Crystal record: InSiO3 (P-31m)

InSiO3 was modelled from InGeO3 (P-31m) by replacing Ge by Si.

How was it computed?
We optimised the atoms and lattice with plane-wave r2SCAN in our DFT code, keeping the symmetry. For comparison we relaxed it with the hybrid HSE06 (our DFT code) and PBEsol (VASP).

Computing times, on virtual CPUs of a shared AMD EPYC server
Method | k-points | One run
r2SCAN (our DFT code) | 6×6×4 | 24 s on 1 CPU
PBEsol (VASP) | 6×6×4 | not given
r2SCAN+D3(BJ)-ATM (our DFT code) | 6×6×4 | 16 s on 1 CPU
PBE0-1/3 (our DFT code) | 4×4×3 | 47 s on 1 CPU
HSE06 (our DFT code) | 4×4×3 | 42 s on 1 CPU
One run is the wall time to compute the 10-atom cell from scratch, at fixed geometry with those k-points, plus any analysis of its bands, orbitals and charges, which differs between methods. Semilocal runs correct the energies, forces and stresses of PBE0-1/3 (our DFT code) and HSE06 (our DFT code) for a coarse k-mesh, and a single run's time leaves them out.

The HSE06 k-mesh is coarse, which can put its gap about 0.05 eV off.

Where are the atoms?
data_InSiO3
_symmetry_space_group_name_H-M 'P-31m'
_symmetry_Int_Tables_number 162
_cell_length_a 5.198
_cell_length_b 5.198
_cell_length_c 5.769
_cell_angle_alpha 90
_cell_angle_beta 90
_cell_angle_gamma 120
loop_
_atom_site_label
_atom_site_fract_x
_atom_site_fract_y
_atom_site_fract_z
O1 0 0.3023 0.2045
Si1 0 0 0.298
In1 0.3333 0.6667 0

In has 6 O at 2.17 Å; Si has 3 O at 1.66 Å.

What does the calculation predict?
Property | Method and value
Band gap (eV) | r2SCAN gives 2.46, HSE06 gives 3.31, PBEsol gives 1.79
Formation energy (eV/atom) | r2SCAN gives −2.142, HSE06 gives −1.992, PBEsol gives −2.010
Volume per atom (Å³) | r2SCAN gives 13.50, HSE06 gives 13.48, PBEsol gives 13.58
Mean static permittivity | r2SCAN gives 7.5, PBEsol gives 8.1
Bulk modulus (GPa) | HSE06 gives 134, PBEsol gives 124
Harmonic-mean electron mass (m_e) | r2SCAN gives 0.350, HSE06 gives 0.348, PBEsol gives 0.313

In r2SCAN the gap is indirect; the valence edge is mainly O p and Si p; the conduction edge is mainly In s and O s. PBE0-1/3 typically makes a semiconductor's gap 1.1 eV too wide. The hybrid PBE0-1/3 in our DFT code disagrees on the band gap, giving 4.87 eV.

What is known of its stability?
At 0 K, r2SCAN finds no imaginary vibration at the zone centre.